Relaxed structures: W4S3Se5

Shear strain was applied to W4S3Se5 between [010] and [001]. The strain is the decrease of the right angle between them, in hundredths of a radian. Indices refer to the conventional cell of the ordered crystal (Pm). On the hexagonal axes of the simpler crystal in which S and Se aren't told apart, [001] is of the type <0001> and [010] is of the type <11-20>. Only the atoms relaxed in the strained cells.

W4S3Se5 (Pm), relaxed in LDA (VASP):
{"group": "Pm", "cell": {"a": 5.552, "b": 3.206, "c": 12.592, "beta": 90.01}, "sites": [["S", "1a", 0.3331, 0, 0.6282], ["S", "1a", 0.667, 0, 0.1224], ["S", "1b", 0.1665, 0.5, 0.1224], ["Se", "1a", 0.3328, 0, 0.8853], ["Se", "1a", 0.6662, 0, 0.3786], ["Se", "1b", 0.1675, 0.5, 0.3787], ["Se", "1b", 0.8334, 0.5, 0.6155], ["Se", "1b", 0.8337, 0.5, 0.883], ["W", "1a", 0.3333, 0, 0.2434], ["W", "1a", 0.6636, 0, 0.7494], ["W", "1b", 0.1695, 0.5, 0.7494], ["W", "1b", 0.8336, 0.5, 0.2437]]}

W4S3Se5 (Pm), +1.2% shear strain between [010] and [001], relaxed in PBE+D3(BJ) (GPAW):
12
Lattice="0 -0.0012 5.589 3.2278 0.0194 0 0.0752 12.5414 -0.0001" pbc="T T T"
S 1.642 1.528 0.928
Se 1.624 4.782 0.935
W 1.67 9.404 0.949
W 0.02 3.053 1.861
S 0.064 7.857 1.863
Se 3.275 11.14 1.861
S 0.029 1.519 3.726
Se 3.24 4.788 3.72
W 3.283 9.415 3.71
W 1.634 3.066 4.657
Se 1.678 7.706 4.659
Se 1.66 11.1 4.662

W4S3Se5 (Pm), +1.2% shear strain between [010] and [001], relaxed in LDA (VASP):
12
Lattice="0 -0.001 5.5516 3.2061 0.0195 0 0.0747 12.5949 0.0003" pbc="T T T"
S 1.631 1.551 0.923
Se 1.613 4.779 0.928
W 1.659 9.448 0.942
W 0.019 3.066 1.849
Se 3.252 11.169 1.849
S 0.064 7.912 1.851
S 0.028 1.542 3.702
Se 3.217 4.787 3.697
W 3.261 9.457 3.686
W 1.623 3.079 4.626
Se 1.667 7.761 4.628
Se 1.649 11.129 4.63

W4S3Se5 (Pm), +2.4% shear strain between [010] and [001], relaxed in PBE+D3(BJ) (GPAW):
12
Lattice="0 -0.0012 5.589 3.2278 0.0387 0 0.1505 12.5414 -0.0001" pbc="T T T"
S 1.67 1.538 0.922
Se 1.635 4.792 0.929
W 1.726 9.414 0.956
W 0.04 3.053 1.854
S 0.128 7.857 1.87
Se 3.321 11.159 1.868
S 0.057 1.519 3.719
Se 3.252 4.807 3.714
W 3.339 9.434 3.717
W 1.655 3.076 4.651
Se 1.742 7.716 4.666
Se 1.707 11.109 4.669

W4S3Se5 (Pm), +2.4% shear strain between [010] and [001], relaxed in LDA (VASP):
12
Lattice="0 -0.001 5.5516 3.2061 0.0389 0 0.1494 12.5949 0.0003" pbc="T T T"
S 1.658 1.561 0.916
Se 1.622 4.789 0.922
W 1.715 9.457 0.949
W 0.039 3.066 1.842
S 0.129 7.912 1.857
Se 3.299 11.188 1.856
S 0.057 1.543 3.695
Se 3.228 4.806 3.69
W 3.317 9.477 3.692
W 1.643 3.089 4.62
Se 1.732 7.771 4.635
Se 1.695 11.138 4.637

W4S3Se5 (Pm), +3.6% shear strain between [010] and [001], relaxed in PBE+D3(BJ) (GPAW):
12
Lattice="0 -0.0012 5.589 3.2278 0.0581 0 0.2257 12.5414 -0.0001" pbc="T T T"
S 1.698 1.548 0.911
Se 1.645 4.801 0.919
W 1.781 9.424 0.967
W 0.059 3.053 1.844
S 0.192 7.857 1.88
Se 3.368 11.178 1.879
S 0.086 1.52 3.709
Se 3.264 4.826 3.703
W 3.394 9.454 3.727
W 1.676 3.086 4.64
Se 1.806 7.726 4.676
Se 1.753 11.118 4.679

W4S3Se5 (Pm), +3.6% shear strain between [010] and [001], relaxed in LDA (VASP):
12
Lattice="0 -0.001 5.5516 3.2061 0.0584 0 0.2242 12.5949 0.0003" pbc="T T T"
S 1.686 1.572 0.906
Se 1.632 4.798 0.912
W 1.77 9.467 0.959
W 0.058 3.065 1.832
S 0.193 7.913 1.867
Se 3.345 11.207 1.866
S 0.085 1.543 3.685
Se 3.239 4.825 3.68
W 3.372 9.496 3.702
W 1.663 3.099 4.61
Se 1.796 7.781 4.645
Se 1.741 11.147 4.647
